Relaxed structures: Bi4SeS

In Bi4SeS, one Se atom in 6 was replaced by Te or I. All runs used one cell of 36 atoms, in which the atoms and the lattice relaxed.

Bi4SeS (P-3m1), relaxed in r2SCAN:
{"group": "P-3m1", "cell": {"a": 4.193, "c": 24.248}, "sites": [["Bi", "2c", 0, 0, 0.134], ["Bi", "2d", "1/3", "2/3", 0.4617], ["Bi", "2d", "1/3", "2/3", 0.7111], ["Bi", "2d", "1/3", "2/3", 0.9431], ["S", "2d", "1/3", "2/3", 0.2236], ["Se", "2c", 0, 0, 0.3572]]}

Bi4SeS (P-3m1), relaxed in PBEsol:
{"group": "P-3m1", "cell": {"a": 4.123, "c": 23.774}, "sites": [["Bi", "2c", 0, 0, 0.1356], ["Bi", "2d", "1/3", "2/3", 0.4589], ["Bi", "2d", "1/3", "2/3", 0.7106], ["Bi", "2d", "1/3", "2/3", 0.9461], ["S", "2d", "1/3", "2/3", 0.222], ["Se", "2c", 0, 0, 0.3603]]}

Te substituting for Se in Bi4SeS (P-3m1), 1 in 6, relaxed in r2SCAN:
{"group": "P31m", "cell": {"a": 7.303, "c": 24.287}, "sites": [["Bi", "1a", 0, 0, 0.1313], ["Bi", "1a", 0, 0, 0.8678], ["Bi", "2b", "1/3", "2/3", 0.1319], ["Bi", "2b", "1/3", "2/3", 0.8657], ["Bi", "3c", 0, 0.3249, 0.5416], ["Bi", "3c", 0, 0.3334, 0.0558], ["Bi", "3c", 0, 0.3457, 0.2862], ["Bi", "3c", 0, 0.6633, 0.7118], ["Bi", "3c", 0, 0.6652, 0.9422], ["Bi", "3c", 0, 0.6685, 0.4653], ["S", "3c", 0, 0.341, 0.7758], ["S", "3c", 0, 0.6631, 0.222], ["Se", "1a", 0, 0, 0.6409], ["Se", "2b", "1/3", "2/3", 0.3542], ["Se", "2b", "1/3", "2/3", 0.6446], ["Te", "1a", 0, 0, 0.3653]]}

Te substituting for Se in Bi4SeS (P-3m1), 1 in 6, relaxed in PBEsol:
{"group": "P31m", "cell": {"a": 7.17, "c": 23.831}, "sites": [["Bi", "1a", 0, 0, 0.135], ["Bi", "1a", 0, 0, 0.8657], ["Bi", "2b", "1/3", "2/3", 0.1331], ["Bi", "2b", "1/3", "2/3", 0.8641], ["Bi", "3c", 0, 0.3222, 0.5437], ["Bi", "3c", 0, 0.3313, 0.0527], ["Bi", "3c", 0, 0.342, 0.2865], ["Bi", "3c", 0, 0.6584, 0.4622], ["Bi", "3c", 0, 0.6647, 0.7118], ["Bi", "3c", 0, 0.6649, 0.9455], ["S", "3c", 0, 0.3355, 0.7784], ["S", "3c", 0, 0.6699, 0.2196], ["Se", "1a", 0, 0, 0.641], ["Se", "2b", "1/3", "2/3", 0.3576], ["Se", "2b", "1/3", "2/3", 0.6411], ["Te", "1a", 0, 0, 0.3657]]}

I substituting for Se in Bi4SeS (P-3m1), 1 in 6, relaxed in r2SCAN:
{"group": "P31m", "cell": {"a": 7.336, "c": 24.636}, "sites": [["Bi", "1a", 0, 0, 0.1233], ["Bi", "1a", 0, 0, 0.8658], ["Bi", "2b", "1/3", "2/3", 0.1268], ["Bi", "2b", "1/3", "2/3", 0.8661], ["Bi", "3c", 0, 0.329, 0.5476], ["Bi", "3c", 0, 0.3362, 0.0522], ["Bi", "3c", 0, 0.3606, 0.2804], ["Bi", "3c", 0, 0.6622, 0.4747], ["Bi", "3c", 0, 0.6656, 0.7149], ["Bi", "3c", 0, 0.6676, 0.9402], ["I", "1a", 0, 0, 0.3632], ["S", "3c", 0, 0.3353, 0.7778], ["S", "3c", 0, 0.6575, 0.219], ["Se", "1a", 0, 0, 0.6481], ["Se", "2b", "1/3", "2/3", 0.3485], ["Se", "2b", "1/3", "2/3", 0.6484]]}

I substituting for Se in Bi4SeS (P-3m1), 1 in 6, relaxed in PBEsol:
{"group": "P31m", "cell": {"a": 7.198, "c": 24.068}, "sites": [["Bi", "1a", 0, 0, 0.1266], ["Bi", "1a", 0, 0, 0.863], ["Bi", "2b", "1/3", "2/3", 0.1304], ["Bi", "2b", "1/3", "2/3", 0.8649], ["Bi", "3c", 0, 0.3244, 0.5484], ["Bi", "3c", 0, 0.3375, 0.0504], ["Bi", "3c", 0, 0.3572, 0.2824], ["Bi", "3c", 0, 0.6528, 0.4691], ["Bi", "3c", 0, 0.6654, 0.7135], ["Bi", "3c", 0, 0.6694, 0.9436], ["I", "1a", 0, 0, 0.3647], ["S", "3c", 0, 0.3329, 0.7789], ["S", "3c", 0, 0.6636, 0.2188], ["Se", "1a", 0, 0, 0.6451], ["Se", "2b", "1/3", "2/3", 0.3541], ["Se", "2b", "1/3", "2/3", 0.6434]]}
